Relaxed structures: Cs3FBr2

In Cs3FBr2, every Br atom was replaced by Cl or I. Each began in the structure of Cs3FBr2, and the atoms and the lattice relaxed within its symmetry.

Cs3FBr2 (P-3m1), relaxed in PBEsol (GPAW):
{"group": "P-3m1", "cell": {"a": 4.716, "c": 12.026}, "sites": [["Br", "2d", "1/3", "2/3", 0.8123], ["Cs", "1a", 0, 0, 0], ["Cs", "2d", "1/3", "2/3", 0.3748], ["F", "1b", 0, 0, 0.5]]}

Cs3FBr2 (P-3m1), relaxed in r2SCAN (VASP):
{"group": "P-3m1", "cell": {"a": 4.782, "c": 12.183}, "sites": [["Br", "2d", "1/3", "2/3", 0.8112], ["Cs", "1a", 0, 0, 0], ["Cs", "2d", "1/3", "2/3", 0.3769], ["F", "1b", 0, 0, 0.5]]}

Cs3FBr2 (P-3m1), relaxed in BLYP (Quantum ESPRESSO):
{"group": "P-3m1", "cell": {"a": 4.978, "c": 12.509}, "sites": [["Br", "2d", "1/3", "2/3", 0.8144], ["Cs", "1a", 0, 0, 0], ["Cs", "2d", "1/3", "2/3", 0.3707], ["F", "1b", 0, 0, 0.5]]}

Cs3FCl2 (P-3m1), relaxed in PBEsol (GPAW):
{"group": "P-3m1", "cell": {"a": 4.608, "c": 11.56}, "sites": [["Cl", "2d", "1/3", "2/3", 0.8167], ["Cs", "1a", 0, 0, 0], ["Cs", "2d", "1/3", "2/3", 0.3663], ["F", "1b", 0, 0, 0.5]]}

Cs3FCl2 (P-3m1), relaxed in r2SCAN (VASP):
{"group": "P-3m1", "cell": {"a": 4.662, "c": 11.742}, "sites": [["Cl", "2d", "1/3", "2/3", 0.8156], ["Cs", "1a", 0, 0, 0], ["Cs", "2d", "1/3", "2/3", 0.3681], ["F", "1b", 0, 0, 0.5]]}

Cs3FCl2 (P-3m1), relaxed in BLYP (Quantum ESPRESSO):
{"group": "P-3m1", "cell": {"a": 4.839, "c": 12.04}, "sites": [["Cl", "2d", "1/3", "2/3", 0.8184], ["Cs", "1a", 0, 0, 0], ["Cs", "2d", "1/3", "2/3", 0.3628], ["F", "1b", 0, 0, 0.5]]}

Cs3FI2 (P-3m1), unstable to distortion according to a learned potential, relaxed in PBEsol (GPAW):
{"group": "P-3m1", "cell": {"a": 4.859, "c": 12.757}, "sites": [["Cs", "1a", 0, 0, 0], ["Cs", "2d", "1/3", "2/3", 0.3864], ["F", "1b", 0, 0, 0.5], ["I", "2d", "1/3", "2/3", 0.8065]]}

Cs3FI2 (P-3m1), unstable to distortion according to a learned potential, relaxed in r2SCAN (VASP):
{"group": "P-3m1", "cell": {"a": 4.957, "c": 12.875}, "sites": [["Cs", "1a", 0, 0, 0], ["Cs", "2d", "1/3", "2/3", 0.3888], ["F", "1b", 0, 0, 0.5], ["I", "2d", "1/3", "2/3", 0.805]]}

Cs3FI2 (P-3m1), unstable to distortion according to a learned potential, relaxed in BLYP (Quantum ESPRESSO):
{"group": "P-3m1", "cell": {"a": 5.181, "c": 13.253}, "sites": [["Cs", "1a", 0, 0, 0], ["Cs", "2d", "1/3", "2/3", 0.381], ["F", "1b", 0, 0, 0.5], ["I", "2d", "1/3", "2/3", 0.8091]]}

Cs3FI2 (P-3m1), held on the lattice of Cs3FBr2, relaxed in HSE06 (VASP):
{"group": "P-3m1", "cell": {"a": 4.832, "c": 12.224}, "sites": [["Cs", "1a", 0, 0, 0], ["Cs", "2d", "1/3", "2/3", 0.3899], ["F", "1b", 0, 0, 0.5], ["I", "2d", "1/3", "2/3", 0.8047]]}

Cs3FI2 (P-3m1), held on the lattice of Cs3FBr2, relaxed in PBEsol (GPAW):
{"group": "P-3m1", "cell": {"a": 4.716, "c": 12.025}, "sites": [["Cs", "1a", 0, 0, 0], ["Cs", "2d", "1/3", "2/3", 0.3922], ["F", "1b", 0, 0, 0.5], ["I", "2d", "1/3", "2/3", 0.8034]]}

Cs3FI2 (P-3m1), held on the lattice of Cs3FBr2, relaxed in r2SCAN (VASP):
{"group": "P-3m1", "cell": {"a": 4.782, "c": 12.183}, "sites": [["Cs", "1a", 0, 0, 0], ["Cs", "2d", "1/3", "2/3", 0.3937], ["F", "1b", 0, 0, 0.5], ["I", "2d", "1/3", "2/3", 0.8024]]}

Cs3FI2 (P-3m1), held on the lattice of Cs3FBr2, relaxed in BLYP (Quantum ESPRESSO):
{"group": "P-3m1", "cell": {"a": 4.979, "c": 12.511}, "sites": [["Cs", "1a", 0, 0, 0], ["Cs", "2d", "1/3", "2/3", 0.3876], ["F", "1b", 0, 0, 0.5], ["I", "2d", "1/3", "2/3", 0.8059]]}
